Computed properties of InGa3Al2N6 (C222)

The starting structure is that of AlN (F-43m), with 1/2 of the Al replaced by Ga and 1/6 of the Al replaced by In in one ordered arrangement.

r2SCAN: meta-GGA DFT (our DFT code), gave the structure
G0W0@PBEsol: many-body GW (VASP), at the r2SCAN geometry
PBEsol: plane-wave DFT (our DFT code), relaxed for itself

Computing times, on virtual CPUs of a shared Intel Xeon server
Method | k-points | One run
r2SCAN (our DFT code) | 6×6×6 | 2.5 min on 2 CPUs
PBEsol (our DFT code) | 6×6×6 | 3.9 min on 1 CPU
r2SCAN+D3(BJ)-ATM (our DFT code) | 6×6×6 | 2 min on 1 CPU
HSE06 (VASP) | 3×3×3 | not given
Hartree-Fock (our DFT code) | 3×3×3 | 4.6 min on 1 CPU
G0W0@PBEsol (VASP) | 3×3×3 | not given
evGW0@PBEsol (VASP) | 2×2×2 | not given
One run is the wall time to compute the 12-atom cell from scratch, at fixed geometry with those k-points, plus any analysis of its bands, orbitals and charges, which differs between methods.

The G0W0@PBEsol gap is rough, as its basis and k-mesh aren't fully converged.

data_InGa3Al2N6
_symmetry_space_group_name_H-M 'C222'
_symmetry_Int_Tables_number 21
_cell_length_a 4.539
_cell_length_b 13.606
_cell_length_c 4.536
_cell_angle_alpha 90
_cell_angle_beta 90
_cell_angle_gamma 90
loop_
_atom_site_label
_atom_site_fract_x
_atom_site_fract_y
_atom_site_fract_z
N1 0.25 0.25 0.2433
N2 0.2596 0.592 0.228
Al1 0 0.329 0
Ga1 0 0.17 0.5
Ga2 0 0 0
In1 0 0.5 0.5

At 0 K, r2SCAN finds no imaginary vibration at the zone centre.

Property | Method and value
Band gap (eV) | r2SCAN gives 2.24, G0W0@PBEsol gives 2.95, PBEsol gives 1.76
Formation energy (eV/atom) | r2SCAN gives −0.838, PBEsol gives −0.741
Volume per atom (Å³) | r2SCAN gives 11.67, PBEsol gives 11.68
Mean static permittivity | r2SCAN gives 9.7, PBEsol gives 10.3
Bulk modulus (GPa) | PBEsol gives 182

In r2SCAN the gap is direct; the valence edge is mainly N p; the conduction edge is mainly N s and Ga s. The self-consistent evGW0@PBEsol in the program VASP gives a band gap of 2.99 eV. Hartree-Fock typically makes a semiconductor's gap 5.9 eV too wide. Hartree-Fock in our DFT code disagrees on the band gap, giving 10.45 eV.